Relaxed structures: TlInP2

Films of TlInP2 with (11-20) faces were cut to different thicknesses. Each has the bulk's composition, and bare surfaces. Indices refer to the conventional cell of the ordered crystal (R3m). On the cubic axes of the simpler crystal in which In and Tl aren't told apart, (11-20) is of the type {110}. The in-plane lattice was held at the bulk's, and all atoms relaxed.

The (11-20) surface of TlInP2 (R3m), 4.3 Å film, relaxed in PBE:
8
Lattice="7.3908 0 0 -2.4652 6.9701 0 0 0 15.1342" pbc="T T F"
P 3.895 2.521 6.223
P -1.089 5.946 6.291
Tl 3.53 0.135 7.207
In 5.978 3.595 7.225
In 7.211 0.11 7.909
Tl 2.298 3.62 7.928
P 0.144 2.461 8.843
P 2.663 6.006 8.911

The (11-20) surface of TlInP2 (R3m), 6.4 Å film, relaxed in PBE:
12
Lattice="7.3908 0 0 -2.4652 6.9701 0 0 0 17.2685" pbc="T T F"
P 3.722 2.658 6.237
P -1.291 6.073 6.309
Tl 3.513 0.13 6.809
In 5.998 3.595 6.883
P 0.146 2.47 8.634
Tl 2.689 3.36 8.634
P 2.645 6.012 8.634
In -2.275 6.809 8.634
In 5.998 3.595 10.386
Tl 3.513 0.13 10.46
P 3.722 2.658 11.032
P -1.291 6.073 10.96

The (11-20) surface of TlInP2 (R3m), 8.5 Å film, relaxed in PBE:
16
Lattice="7.3908 0 0 -2.4652 6.9701 0 0 0 19.4027" pbc="T T F"
P 3.735 2.639 6.189
P -1.275 6.072 6.307
Tl 3.488 0.158 6.954
In 5.938 3.626 7.008
Tl 2.562 3.433 8.425
In -2.354 6.879 8.512
P 0.084 2.509 8.703
P 2.597 6.049 8.731
P 3.83 2.564 10.671
P -1.149 5.994 10.7
In -1.121 3.394 10.891
Tl 1.329 6.918 10.978
In 7.171 0.141 12.395
Tl 2.255 3.643 12.449
P -0.043 2.586 13.095
P 2.502 6.124 13.214

The (11-20) surface of TlInP2 (R3m), 10.7 Å film, relaxed in PBE:
20
Lattice="7.3908 0 0 -2.4652 6.9701 0 0 0 21.537" pbc="T T F"
P 3.691 2.682 6.219
P -1.33 6.098 6.328
Tl 3.443 0.184 6.885
In 5.919 3.643 6.983
Tl 2.583 3.42 8.526
P 2.589 6.05 8.625
In -2.358 6.88 8.581
P 0.086 2.514 8.658
P 3.793 2.592 10.768
In -1.137 3.42 10.768
P -1.2 6.027 10.768
Tl 1.305 6.918 10.768
P 0.086 2.514 12.878
P 2.589 6.05 12.912
Tl 2.583 3.42 13.011
In -2.358 6.88 12.956
In 5.919 3.643 14.554
Tl 3.443 0.184 14.652
P -1.33 6.098 15.209
P 3.691 2.682 15.318
